Relaxed structures: TeO2

Sheets with different numbers of (001) layers were taken from layered TeO2, stacked as in the bulk. Each sheet stands free in vacuum, and its atoms and in-plane lattice relaxed.

TeO2 (Pbca), relaxed in PBE+D3(BJ) (VASP):
{"group": "Pbca", "cell": {"a": 5.405, "b": 5.709, "c": 11.817}, "sites": [["O", "8c", 0.1471, 0.164, 0.9685], ["O", "8c", 0.2166, 0.0783, 0.6738], ["Te", "8c", 0.0201, 0.1278, 0.1206]]}

A sheet of TeO2 (Pbca), 1 layer, relaxed in PBE+D3(BJ) (VASP):
12
Lattice="5.1842 0 0 0 5.7157 0 0 0 17.1058" pbc="T T F"
O 1.006 2.463 6.521
O 1.586 5.321 6.521
Te 0.115 0.741 7.114
Te 2.477 3.599 7.114
O 3.361 1.91 8.189
O 4.415 4.768 8.189
O 0.769 0.948 8.917
O 1.823 3.806 8.917
Te 2.707 2.117 9.992
Te 5.069 4.975 9.992
O 3.598 0.395 10.585
O 4.179 3.253 10.585

A sheet of TeO2 (Pbca), 2 layers, relaxed in PBE+D3(BJ) (VASP):
24
Lattice="5.2836 0 0 0 5.7061 0 0 0 23.0127" pbc="T T F"
O 1.052 2.438 6.474
O 1.59 5.291 6.474
Te 0.124 0.728 7.057
Te 2.518 3.581 7.057
O 3.434 1.912 8.13
O 4.492 4.765 8.13
O 0.767 0.949 8.861
O 1.875 3.802 8.861
Te 2.743 2.112 9.925
Te 5.182 4.965 9.925
O 3.747 0.421 10.561
O 4.179 3.274 10.561
O 1.105 0.421 12.451
O 1.537 3.274 12.451
Te 0.102 2.112 13.087
Te 2.54 4.965 13.087
O 3.408 0.949 14.152
O 4.517 3.802 14.152
O 0.792 1.912 14.883
O 1.85 4.765 14.883
Te 2.766 0.728 15.956
Te 5.16 3.581 15.956
O 3.693 2.438 16.539
O 4.232 5.291 16.539
